Triclinic AgAuAlAsS4 from first principles

AgAuAlAsS4 was built from Ag2AlAsS4 (P1) by replacing 50% of the Ag by Au in an ordered pattern.

The geometry is from PBEsol (our DFT code, 420 eV cutoff). Values from the hybrid HSE06 (our DFT code) follow a separate relaxation.

Computing times, on virtual CPUs of a shared Intel Xeon server
Method | k-points | One run
PBEsol (our DFT code) | 5×4×5 | 2.4 min on 1 CPU
r2SCAN (our DFT code) | 5×4×5 | 2.8 min on 1 CPU
HISS (our DFT code) | 3×3×3 | 3.5 min on 1 CPU
HSE06 (our DFT code) | 3×3×3 | 3.7 min on 1 CPU
One run is the wall time to compute the 8-atom cell from scratch, at fixed geometry with those k-points, plus any analysis of its bands, orbitals and charges, which differs between methods. Semilocal runs correct the energies, forces and stresses of HISS (our DFT code) and HSE06 (our DFT code) for a coarse k-mesh, and a single run's time leaves them out.

The formation energy's elemental references include the S8 molecule. The HSE06 k-mesh is coarse, which can put its gap about 0.05 eV off.

The crystal is triclinic (P1). Its primitive cell in JSON:
{"lattice_angstrom": [[0.0434, -4.9721, 0.0004], [-5.8568, 0.0239, 0.1295], [-1.8603, -2.5394, -5.7112]], "species": ["Al", "S", "S", "S", "S", "As", "Au", "Ag"], "fractional": [[0.4382, 0.4468, 0.0604], [0.1028, 0.117, 0.2728], [0.3923, 0.7731, 0.8179], [0.6611, 0.59, 0.2544], [0.8258, 0.3628, 0.7516], [0.6565, 0.225, 0.5059], [0.0494, 0.0421, 0.8691], [0.2107, 0.7433, 0.5109]]}

Property | Method and value
Band gap (eV) | PBEsol gives 1.19, HSE06 gives 2.75
Formation energy (eV/atom) | PBEsol gives −0.321, HSE06 gives −0.392
Volume per atom (Å³) | PBEsol gives 20.94, HSE06 gives 23.35
Bulk modulus (GPa) | PBEsol gives 41, HSE06 gives 20

In PBEsol the gap is nearly direct. GAM in the program VASP has no result, as its relaxation didn't settle in 14 steps. The hybrid HSE06 in the program VASP has no result, as its relaxation didn't settle in 14 steps.

At 0 K, PBEsol finds no imaginary vibration at the zone centre, though the machine-learned potential MACE-MPA-0+D3(BJ) finds a vibration that is very soft or unstable.